Relaxed structures: NaLiNb2O6

In NaLiNb2O6, one Nb atom in 8 (3-fold site) was replaced by Ti, Sn or W. All runs used one cell of 40 atoms, in which the atoms and the lattice relaxed.

Ti substituting for Nb (3-fold site) in NaLiNb2O6 (R3), 1 in 8, spin-polarized, relaxed in PBEsol (VASP):
{"group": "R3", "cell": {"a": 10.511, "c": 14.798}, "sites": [["Li", "3a", 0, 0, 0.6449], ["Li", "9b", 0.1647, 0.8301, 0.9775], ["Na", "3a", 0, 0, 0.3603], ["Na", "9b", 0.1674, 0.3386, 0.695], ["Nb", "3a", 0, 0, 0.8537], ["Nb", "9b", 0.0007, 0.4999, 0.1473], ["Nb", "9b", 0.0045, 0.504, 0.8538], ["O", "9b", 0.0045, 0.32, 0.5733], ["O", "9b", 0.0069, 0.8189, 0.5732], ["O", "9b", 0.0105, 0.8501, 0.242], ["O", "9b", 0.0359, 0.6745, 0.0893], ["O", "9b", 0.0414, 0.1716, 0.0917], ["O", "9b", 0.1368, 0.4612, 0.0893], ["O", "9b", 0.1585, 0.0276, 0.7567], ["O", "9b", 0.1731, 0.1525, 0.907], ["Ti", "3a", 0, 0, 0.1522]]}

Sn substituting for Nb (3-fold site) in NaLiNb2O6 (R3), 1 in 8, spin-polarized, relaxed in PBEsol (VASP):
{"group": "R3", "cell": {"a": 10.596, "c": 14.812}, "sites": [["Li", "3a", 0, 0, 0.6442], ["Li", "9b", 0.007, 0.5018, 0.6452], ["Na", "3a", 0, 0, 0.3601], ["Na", "9b", 0.1667, 0.8309, 0.6956], ["Nb", "3a", 0, 0, 0.8533], ["Nb", "9b", 0.1658, 0.3348, 0.4817], ["Nb", "9b", 0.1681, 0.8314, 0.1869], ["O", "9b", 0.0052, 0.317, 0.575], ["O", "9b", 0.0083, 0.8209, 0.5738], ["O", "9b", 0.0115, 0.8464, 0.2392], ["O", "9b", 0.0362, 0.67, 0.0901], ["O", "9b", 0.0445, 0.1868, 0.0869], ["O", "9b", 0.1388, 0.4635, 0.0911], ["O", "9b", 0.1581, 0.0265, 0.7575], ["O", "9b", 0.1725, 0.1503, 0.9072], ["Sn", "3a", 0, 0, 0.1514]]}

W substituting for Nb (3-fold site) in NaLiNb2O6 (R3), 1 in 8, spin-polarized, relaxed in PBEsol (VASP):
{"group": "R3", "cell": {"a": 10.538, "c": 14.774}, "sites": [["Li", "3a", 0, 0, 0.6448], ["Li", "9b", 0.0038, 0.5019, 0.6449], ["Na", "3a", 0, 0, 0.3612], ["Na", "9b", 0.1677, 0.3359, 0.6952], ["Nb", "3a", 0, 0, 0.8538], ["Nb", "9b", 0.1658, 0.3336, 0.1874], ["Nb", "9b", 0.1669, 0.8327, 0.4811], ["O", "9b", 0.0054, 0.819, 0.5739], ["O", "9b", 0.0057, 0.3196, 0.5751], ["O", "9b", 0.0072, 0.8491, 0.2374], ["O", "9b", 0.0363, 0.6728, 0.0893], ["O", "9b", 0.0395, 0.1728, 0.0899], ["O", "9b", 0.1374, 0.4613, 0.0906], ["O", "9b", 0.1582, 0.0272, 0.7571], ["O", "9b", 0.173, 0.1524, 0.9074], ["W", "3a", 0, 0, 0.1523]]}
